Triclinic WVZrSnS8 from first principles

This crystal was derived from WTiSn2S8 (C2/m; itself made from SnS2 by substitution) by replacing 50% of the Sn by Zr in an ordered pattern, then replacing Ti by V.

The DFT code relaxed the cell in r2SCAN, with the DFT code's soft PAW datasets, plane waves to 500 eV, Gaussian smearing of 0.1 eV. A copy was also relaxed with the hybrid HSE06 and PBEsol.

Computing times, on virtual CPUs of a shared AMD EPYC server
Method | k-points | One run
r2SCAN | 5×6×6 | 3.1 min on 1 CPU
PBEsol | 5×6×6 | 1.7 min on 1 CPU
HSE06 | 5×6×6 | 3.8 min on 12 CPUs
One run is the wall time to compute the 12-atom cell from scratch, at fixed geometry with those k-points, plus any analysis of its bands, orbitals and charges, which differs between methods.

r2SCAN: This metal's phonons change too much with the k-mesh or smearing to give. The formation energy's elemental references include the S8 molecule. HSE06 tends to make a metal's bands too wide and its moments too large, so a GGA is often nearer to measurement. The density of states is a broadened average over interpolated bands, and can be 20% or more from the value at the Fermi level itself.

Triclinic, P-1 (No. 2), with a = 6.728 Å, b = 7.023 Å, c = 7.328 Å, α = 63.7°, β = 63.4°, γ = 61.4°
S 2i (0.258, 0.239, 0.224), 2i (0.247, 0.229, 0.775), 2i (0.779, 0.239, 0.231), 2i (0.255, 0.772, 0.228)
V 1d (1/2, 0, 0)
Zr 1e (1/2, 1/2, 0)
Sn 1f (1/2, 0, 1/2)
W 1a (0, 0, 0)

Formation energy (eV/atom): r2SCAN gives −0.918, HSE06 gives −0.811, PBEsol gives −0.832
Volume per atom (Å³): r2SCAN gives 21.67, HSE06 gives 21.55, PBEsol gives 20.67
Bulk modulus (GPa): HSE06 gives 41, PBEsol gives 38
Density of states within 0.4 eV of E_F (states/eV per atom): r2SCAN gives 0.46, HSE06 gives 0.31, PBEsol gives 0.46
Shear modulus (GPa): HSE06 gives 30, PBEsol gives 27
Debye temperature from elasticity (K): HSE06 gives 306, PBEsol gives 289

It has no band gap in r2SCAN, and the states at the Fermi level are mainly V d, S p and W d. It has none in HSE06 either.

At 0 K, PBEsol finds no imaginary vibration at the zone centre, though HSE06 finds it unstable, with imaginary vibration at the zone centre (down to 51i cm⁻¹).